Cubic MnCo2Al from first principles

This crystal was built from MnCo2Al (Fm-3m) by rearranging the Al and Mn atoms into a pattern of space group Pm-3m.

The geometry is from r2SCAN (VASP, 500 eV cutoff) under symmetry constraints. Values from PBEsol (VASP) and the machine-learned potential PET-OMat-S follow a separate relaxation.

Computing times, on virtual CPUs of a shared Intel Xeon server
Method | k-points | One run
r2SCAN (VASP) | 5×5×5 | not given
r2SCAN (GPAW) | 5×5×5 | 16 min on 8 CPUs
PBEsol (VASP) | 5×5×5 | not given
r2SCAN+rVV10 (VASP) | 5×5×5 | not given
mBEEF (VASP) | 5×5×5 | not given
PET-OMat-S | n/a | under 1 s on 1 CPU
PBEsol+DMFT (w2dynamics) | 6×6×6 | not given
One run is the wall time to compute the 16-atom cell from scratch, at fixed geometry with those k-points, plus any analysis of its bands, orbitals and charges, which differs between methods. DMFT's k-points and times are for primitive cells, which can have fewer atoms, and one run covers its bands and all the iterations of its loop.

r2SCAN tends to overstate a metal's moments. The formation energy's elemental references include antiferromagnetic fcc Mn. The spins were started parallel, and another order may lie lower.

data_MnCo2Al
_symmetry_space_group_name_H-M 'Pm-3m'
_symmetry_Int_Tables_number 221
_cell_length_a 5.69
_cell_length_b 5.69
_cell_length_c 5.69
_cell_angle_alpha 90
_cell_angle_beta 90
_cell_angle_gamma 90
loop_
_atom_site_label
_atom_site_fract_x
_atom_site_fract_y
_atom_site_fract_z
Al1 0 0.5 0.5
Mn1 0 0 0
Mn2 0 0 0.5
Al2 0.5 0.5 0.5
Co1 0.2492 0.2492 0.2492

At 0 K, PET-OMat-S finds no imaginary vibration at the zone centre. In r2SCAN another ordering, of space group Fm-3m, lies 47 meV/atom lower.

Formation energy (eV/atom): r2SCAN gives −0.344, PBEsol gives −0.313, PET-OMat-S gives −0.341
Spin moment per atom (μB): r2SCAN gives 1.16, PBEsol gives 1.00
Volume per atom (Å³): r2SCAN gives 11.52, PBEsol gives 11.15, PET-OMat-S gives 11.57
Bulk modulus (GPa): PET-OMat-S gives 186

It has no band gap in r2SCAN, and the states at the Fermi level are mainly Co d and Mn d. Dynamical mean-field theory (PBEsol+DMFT in w2dynamics; U = 7.3 eV and J = 0.88 eV on Co d; U = 6 eV and J = 0.76 eV on Mn d) describes the paramagnet at 600 K. Such results depend on U and J. The paramagnet is a bad metal, in which d electrons of Mn scatter too strongly to form quasiparticles, so it has no mass enhancement. It has unscreened d moments of up to 3.4 μB.

The measured formation enthalpy is −0.2861 eV/atom at 298 K (Yin et al., 2013; it is an enthalpy at finite temperature), while r2SCAN gives −0.344 eV/atom.